Crystal record: Lu4PO4Cl (C2/m)

Lu4PO4Cl was built from Y4AsO4Cl (C2/m; itself made from Tb2O2Se by substitution) by replacing As by P, then replacing Y by Lu.

We optimised the atoms and lattice with plane-wave PBE in VASP, keeping the symmetry. We then ran the hybrid HSE06@PBE (GPAW) and r2SCAN (VASP) on the result. For comparison we relaxed it with the machine-learned potential SevenNet-0.

Computing times, on virtual CPUs of a shared server
Method | k-points | One run
PBE (VASP) | 7×7×4 | not given
r2SCAN (VASP) | 7×7×4 | not given
HSE06@PBE (GPAW) | 4×4×2 | 12 min on 8 CPUs
SevenNet-0 | n/a | under 1 s on 1 CPU
One run is the wall time to compute the 10-atom cell from scratch, at fixed geometry with those k-points, plus any analysis of its bands, orbitals and charges, which differs between methods.

A machine-learned potential finds that this structure, once disturbed, distorts and gains at least 35 meV per atom. The formation energy's elemental references include orthorhombic P. PBE (VASP): With the Lu_3 pseudopotential, Lu's bonds to O and F come out up to about 1% shorter than in all-electron runs with the same functional, and volumes up to 4% smaller. PBE (Quantum ESPRESSO): With a pseudopotential that has Lu's f shell in the core, Lu's bonds to O and F come out up to 2% shorter than in all-electron runs with the same functional, and volumes up to 6% smaller.

The crystal is monoclinic (C2/m). Its primitive cell in fractional coordinates:
a, b, c = 7.052, 7.052, 7.702 Å; α, β, γ = 119.49°, 119.49°, 30.78°
O 0.2763 0.2763 0.3954
O 0.7587 0.7587 0.1245
O 0.2413 0.2413 0.8755
O 0.7237 0.7237 0.6046
Cl 0 0 0.5
P 0 0 0
Lu 0.3479 0.3479 0.1991
Lu 0.6667 0.6667 0.2823
Lu 0.3333 0.3333 0.7177
Lu 0.6521 0.6521 0.8009

At 0 K, SevenNet-0 finds it unstable, with imaginary vibration at the zone centre (down to 50i cm⁻¹).

Property | Method and value
Band gap (eV) | PBE gives 0.59, HSE06@PBE gives 1.34, r2SCAN gives 0.92
Formation energy (eV/atom) | PBE gives −2.986, SevenNet-0 gives −3.031
Volume per atom (Å³) | PBE gives 16.85, SevenNet-0 gives 16.55
Bulk modulus (GPa) | SevenNet-0 gives 68
Harmonic-mean electron mass (m_e) | PBE gives 0.344

In PBE the gap is direct; the valence edge is mainly P p; the conduction edge is mainly Lu d and Lu s. In Quantum ESPRESSO, PBE gives a volume per atom of 16.49 Å³.